Relaxed structures: GeSi3

In GeSi3, one Ge atom in 6 (site 1 of 3) was replaced by P or As. All runs used one cell of 24 atoms, in which the atoms and the lattice relaxed.

P substituting for Ge (site 1 of 3) in GeSi3 (P1), 1 in 6, relaxed in PBEsol (GPAW):
24
Lattice="2.2341 3.886 -6.3389 -2.2392 3.8572 6.3194 10.0252 -1.9425 -0.0099" pbc="T T T"
Ge 4.418 3.878 -5.568
Si 10.042 1.943 -4.788
Si 3.291 1.946 -2.403
Si 9.973 1.947 -2.424
Si 6.701 3.891 -2.365
Si 3.362 5.804 -2.384
Si 8.948 -0.022 -1.565
Ge 5.542 1.938 -1.583
Si 2.202 3.881 -1.641
Si 8.917 3.894 -1.585
P 5.579 5.805 -1.596
Si 8.912 -0.005 0.801
Si 5.622 1.929 0.789
Ge 2.174 3.871 0.753
Si 8.894 3.862 0.77
Si 5.598 5.797 0.75
Ge 4.474 0.008 1.576
Si 1.093 1.932 1.609
Si 7.817 1.929 1.57
Ge 4.469 3.846 1.566
Si 1.059 5.805 1.582
Si 7.806 1.908 3.923
Si 4.48 3.838 3.969
Si 0.006 3.855 4.702

As substituting for Ge (site 1 of 3) in GeSi3 (P1), 1 in 6, relaxed in PBEsol (GPAW):
24
Lattice="2.2417 3.8929 -6.3565 -2.2501 3.8703 6.3397 10.0834 -1.9517 -0.005" pbc="T T T"
Ge 4.435 3.886 -5.583
Si 10.11 1.942 -4.777
Si 3.311 1.947 -2.41
Si 10.057 1.941 -2.41
Si 6.781 3.839 -2.392
Si 3.292 5.821 -2.419
Si 9.001 -0.013 -1.571
Ge 5.57 1.938 -1.584
Si 2.215 3.877 -1.636
Si 8.986 3.887 -1.584
As 5.601 5.817 -1.6
Si 8.954 -0.007 0.796
Si 5.658 1.929 0.798
Ge 2.187 3.881 0.764
Si 8.948 3.868 0.78
Si 5.638 5.813 0.834
Ge 4.496 0.008 1.58
Si 1.08 1.938 1.597
Si 7.862 1.931 1.58
Ge 4.493 3.851 1.575
Si 1.062 5.82 1.589
Si 7.837 1.92 3.94
Si 4.544 3.905 3.965
Si -0.018 3.876 4.714
